Orthorhombic BaCaMg4Bi4 from first principles

BaCaMg4Bi4 was derived from BaMg2Bi2 (I4/mmm) by replacing 50% of the Ba by Ca in an ordered pattern.

Method
HSE06: hybrid DFT (VASP), gave the structure
r2SCAN: meta-GGA DFT (VASP), relaxed for itself
PET-OMAD-S: machine-learned potential, relaxed for itself

Computing times, on virtual CPUs of a shared Intel Xeon server
Method | k-points | One run
HSE06 (VASP) | 3×3×3 | 14 min on 16 CPUs
r2SCAN (VASP) | 5×6×6 | 4.2 min on 4 CPUs
revTPSS (VASP) | 5×6×6 | 12 min on 2 CPUs
TASK (VASP) | 5×6×6 | 8.2 min on 2 CPUs
HSEsol (VASP) | 3×3×3 | 7.8 min on 16 CPUs
PET-OMAD-S | n/a | under 1 s on 1 CPU
One run is the wall time to compute the 10-atom cell from scratch, at fixed geometry with those k-points, plus any analysis of its bands, orbitals and charges, which differs between methods. Semilocal runs correct the energies, forces and stresses of HSE06 (VASP) for a coarse k-mesh, and a single run's time leaves them out.

A machine-learned potential finds that this structure, once disturbed, distorts and gains at least 31 meV per atom. Spin-orbit coupling is left out of the properties listed below, though the crystal holds Bi. The HSE06 k-mesh is coarse, which can put its gap about 0.05 eV off.

Structure
The crystal is orthorhombic (Cmmm). Its primitive cell in JSON:
{"lattice_angstrom": [[-4.5545, 4.5545, 0.0], [-4.5653, -4.5653, 0.0], [2.2827, 2.2827, 7.4655]], "species": ["Mg", "Mg", "Mg", "Mg", "Ca", "Ba", "Bi", "Bi", "Bi", "Bi"], "fractional": [[0.7485, 0.5, 0.5], [0.2515, 0.0, 0.5], [0.7485, 0.0, 0.5], [0.2515, 0.5, 0.5], [0.0, 0.0, 0.0], [0.5, 0.5, 0.0], [0.0, 0.3748, 0.7497], [0.5, 0.876, 0.752], [0.5, 0.124, 0.248], [0.0, 0.6252, 0.2503]]}

Properties
Method | Band gap (eV) | Formation energy (eV/atom) | Volume per atom (Å³)
HSE06 | 0.16 | −0.632 | 31.05
r2SCAN | 0.27 | −0.649 | 31.15
PET-OMAD-S | n/a | −0.549 | 30.32

TASK in the program VASP disagrees on the band gap, giving 0.96 eV.

Stability
At 0 K, PET-OMAD-S finds almost no stiffness against one strain.